Relaxed structures: GaAlNP

In GaAlNP, every P atom was replaced by As or Sb. Each began in the structure of GaAlNP, and the atoms and the lattice relaxed within its symmetry.

GaAlNP (P3m1), relaxed in PBEsol (VASP):
{"group": "P3m1", "cell": {"a": 3.459, "c": 5.8}, "sites": [["Al", "1c", "2/3", "1/3", 0.5394], ["Ga", "1b", "1/3", "2/3", 0.9559], ["N", "1b", "1/3", "2/3", 0.6154], ["P", "1c", "2/3", "1/3", 0.1293]]}

GaAlNAs (P3m1), relaxed in PBEsol (VASP):
{"group": "P3m1", "cell": {"a": 3.52, "c": 5.985}, "sites": [["Al", "1c", "2/3", "1/3", 0.5474], ["As", "1c", "2/3", "1/3", 0.1327], ["Ga", "1b", "1/3", "2/3", 0.9445], ["N", "1b", "1/3", "2/3", 0.6154]]}

GaAlNAs (P3m1), held on the lattice of GaAlNP, relaxed in PBEsol (VASP):
{"group": "P3m1", "cell": {"a": 3.458, "c": 5.805}, "sites": [["Al", "1c", "2/3", "1/3", 0.5498], ["As", "1c", "2/3", "1/3", 0.1353], ["Ga", "1b", "1/3", "2/3", 0.9442], ["N", "1b", "1/3", "2/3", 0.6108]]}
